Computed properties of Ag3In3Te5Se (Cm)

This crystal was derived from AgInSe2 (R-3m) by replacing 83.3% of the Se by Te in an ordered pattern.

We optimised the atoms and lattice with plane-wave PBEsol in our DFT code, keeping the symmetry. For comparison we relaxed it with the hybrid HSE06 (our DFT code) and the machine-learned potential PET-OMAD-S.

Computing times, on virtual CPUs of a shared AMD EPYC server
Method | k-points | One run
PBEsol (our DFT code) | 6×6×5 | 3.7 min on 1 CPU
r2SCAN (our DFT code) | 6×6×5 | 93 s on 2 CPUs
HSE06 (our DFT code) | 6×6×5 | 1.8 min on 16 CPUs
HSE06 (VASP) | 6×6×6 | not given
PET-OMAD-S | n/a | under 1 s on 1 CPU
One run is the wall time to compute the 12-atom cell from scratch, at fixed geometry with those k-points, plus any analysis of its bands, orbitals and charges, which differs between methods. HSE06 (VASP) takes its exact exchange from every second k-point along each axis.

HSE06 tends to make a metal's bands too wide and its moments too large, so a GGA is often nearer to measurement. The density of states is a broadened average over interpolated bands, and can be 20% or more from the value at the Fermi level itself.

The crystal is monoclinic (Cm). Its primitive cell in extended XYZ format, in Å:
12
Lattice="6.239 -3.6021 -0.0081 -0.0128 -7.2263 -0.004 2.0863 -1.2045 -6.7413" pbc="T T T"
Te 6.243 -8.429 -1.581
Te 4.17 -4.816 -1.577
Te 4.163 -7.22 -5.142
Te 6.202 -3.581 -5.146
Te 2.082 -3.619 -5.138
Se 2.088 -1.206 -1.72
Ag 0.07 -0.04 -0.008
Ag 2.074 -3.53 -0.04
Ag 4.081 -7.257 -0.044
In 4.086 -2.359 -3.343
In 6.318 -5.967 -3.331
In 2.075 -6.112 -3.327

Property | PBEsol | HSE06 | PET-OMAD-S
Formation energy (eV/atom) | −0.189 | −0.277 | −0.196
Volume per atom (Å³) | 25.34 | 26.56 | 25.39
Bulk modulus (GPa) | 63 | n/a | 57
Density of states within 0.4 eV of E_F (states/eV per atom) | 0.46 | 0.29 | n/a
Shear modulus (GPa) | 22 | n/a | 22
Debye temperature from elasticity (K) | 196 | n/a | 192

It has no band gap in PBEsol. It has none in HSE06 either.

At 0 K, PBEsol finds no imaginary vibration at the zone centre. Its PBEsol energy of mixing from AgInSe2 and AgInTe2 in the R-3m structure is +6 meV/atom.